Trigonal RbCs4AuP2 from first principles

RbCs4AuP2 was derived from RbK4CuSb2 (R-3m) by replacing Cu by Au, then replacing Sb by P, then replacing K by Cs.

Our DFT code relaxed the cell in HSE06, with our DFT code's soft PAW datasets, plane waves to 420 eV, Gaussian smearing of 0.02 eV. A copy was also relaxed with r2SCAN (our DFT code) and the machine-learned potential PET-MAD-S 1.6+D3(BJ).

Computing times, on virtual CPUs of a shared AMD EPYC server
Method | k-points | One run
HSE06 (our DFT code) | 5×5×5 | 40 s on 4 CPUs
r2SCAN (our DFT code) | 5×5×5 | 46 s on 1 CPU
MS2 (GPAW) | 5×5×5 | not given
SCAN+rVV10 (VASP) | 5×5×5 | not given
HSE03 (our DFT code) | 3×3×3 | 46 s on 1 CPU
PET-MAD-S 1.6+D3(BJ) | n/a | under 1 s on 1 CPU
One run is the wall time to compute the 8-atom cell from scratch, at fixed geometry with those k-points, plus any analysis of its bands, orbitals and charges, which differs between methods. Semilocal runs correct the energies, forces and stresses of HSE03 (our DFT code) for a coarse k-mesh, and a single run's time leaves them out.

The formation energy's elemental references include orthorhombic P.

The crystal is trigonal (R-3m). Its primitive cell in POSCAR format:
RbCs4AuP2
1.0
-3.0786 5.3323 0
3.0786 5.3323 0
-3.0786 -1.7774 -9.2545
Cs Au Rb P
4 1 1 2
Direct
0.1349 0.7303 0.5954
0.8651 0.2697 0.4046
0.2845 0.431 0.1465
0.7155 0.569 0.8535
0.5 0 0.5
0 0 0
0.4131 0.1737 0.7606
0.5869 0.8263 0.2394

At 0 K, HSE06 finds no imaginary vibration at the zone centre, though PET-MAD-S 1.6+D3(BJ) finds a vibration that is very soft or unstable.

Property | HSE06 | r2SCAN | PET-MAD-S 1.6+D3(BJ)
Band gap (eV) | 1.28 | 1.10 | n/a
Formation energy (eV/atom) | −0.314 | −0.443 | −0.465
Volume per atom (Å³) | 37.98 | 37.51 | 36.14
Bulk modulus (GPa) | n/a | n/a | 17
Harmonic-mean electron mass (m_e) | n/a | 0.508 | n/a

In HSE06 the gap is indirect. The hybrid HSE03 in our DFT code disagrees on the harmonic-mean electron mass, giving 0.249 m_e. All-electron PBEsol in the program FLEUR disagrees on the band gap, giving 0.55 eV.